Relaxed structures: MnSe

In MnSe, one Mn atom in 14 was replaced by Fe or Sb. All runs used one cell of 28 atoms, in which the atoms and the lattice relaxed.

MnSe (R-3m), spin-polarized, relaxed in PBE (GPAW):
{"group": "R-3m", "cell": {"a": 3.823, "c": 9.314}, "sites": [["Mn", "3a", 0, 0, 0], ["Se", "3b", 0, 0, 0.5]]}

Fe substituting for Mn in MnSe (R-3m), 1 in 14, spin-polarized, relaxed in PBE (GPAW):
{"group": "R-3", "cell": {"a": 10.078, "c": 18.63}, "sites": [["Fe", "3a", 0, 0, 0], ["Mn", "3b", 0, 0, 0.5], ["Mn", "18f", 0.0455, 0.2389, 0.1685], ["Mn", "18f", 0.0502, 0.2414, 0.6667], ["Se", "6c", 0, 0, 0.2506], ["Se", "18f", 0.0461, 0.2329, 0.917], ["Se", "18f", 0.0477, 0.2385, 0.4167]]}

Sb substituting for Mn in MnSe (R-3m), 1 in 14, spin-polarized, relaxed in PBE (GPAW):
{"group": "R-3", "cell": {"a": 10.175, "c": 18.789}, "sites": [["Mn", "3b", 0, 0, 0.5], ["Mn", "18f", 0.0411, 0.2323, 0.6657], ["Mn", "18f", 0.0591, 0.2385, 0.1648], ["Sb", "3a", 0, 0, 0], ["Se", "6c", 0, 0, 0.2492], ["Se", "18f", 0.0442, 0.2366, 0.4166], ["Se", "18f", 0.0539, 0.2534, 0.9142]]}
